Relaxed structures: PdNiAgIn2

Biaxial strain was applied to PdNiAgIn2 in the (0001) plane. Positive strain is tensile. Indices refer to the conventional cell of the ordered crystal (P3m1). The atoms and the rest of the lattice relaxed, so that the only stress is the imposed one.

PdNiAgIn2 (P3m1), -1.5% biaxial strain in the (0001) plane, relaxed in PBEsol (VASP):
{"group": "P3m1", "cell": {"a": 4.288, "c": 5.464}, "sites": [["Ag", "1b", "1/3", "2/3", 0.3514], ["In", "1a", 0, 0, 0.6161], ["In", "1c", "2/3", "1/3", 0.0581], ["Ni", "1a", 0, 0, 0.122], ["Pd", "1b", "1/3", "2/3", 0.8524]]}

PdNiAgIn2 (P3m1), -0.75% biaxial strain in the (0001) plane, relaxed in PBEsol (VASP):
{"group": "P3m1", "cell": {"a": 4.32, "c": 5.429}, "sites": [["Ag", "1b", "1/3", "2/3", 0.3512], ["In", "1a", 0, 0, 0.6169], ["In", "1c", "2/3", "1/3", 0.0579], ["Ni", "1a", 0, 0, 0.1211], ["Pd", "1b", "1/3", "2/3", 0.8529]]}

PdNiAgIn2 (P3m1), +0.75% biaxial strain in the (0001) plane, relaxed in PBEsol (VASP):
{"group": "P3m1", "cell": {"a": 4.386, "c": 5.37}, "sites": [["Ag", "1b", "1/3", "2/3", 0.3511], ["In", "1a", 0, 0, 0.6176], ["In", "1c", "2/3", "1/3", 0.0577], ["Ni", "1a", 0, 0, 0.1199], ["Pd", "1b", "1/3", "2/3", 0.8537]]}

PdNiAgIn2 (P3m1), +1.5% biaxial strain in the (0001) plane, relaxed in PBEsol (VASP):
{"group": "P3m1", "cell": {"a": 4.418, "c": 5.346}, "sites": [["Ag", "1b", "1/3", "2/3", 0.3511], ["In", "1a", 0, 0, 0.618], ["In", "1c", "2/3", "1/3", 0.0572], ["Ni", "1a", 0, 0, 0.1195], ["Pd", "1b", "1/3", "2/3", 0.854]]}

PdNiAgIn2 (P3m1), +1.5% biaxial strain in the (0001) plane, other dimensions held, relaxed in PBEsol (VASP):
{"group": "P3m1", "cell": {"a": 4.418, "c": 5.397}, "sites": [["Ag", "1b", "1/3", "2/3", 0.3512], ["In", "1a", 0, 0, 0.618], ["In", "1c", "2/3", "1/3", 0.057], ["Ni", "1a", 0, 0, 0.1194], ["Pd", "1b", "1/3", "2/3", 0.8545]]}
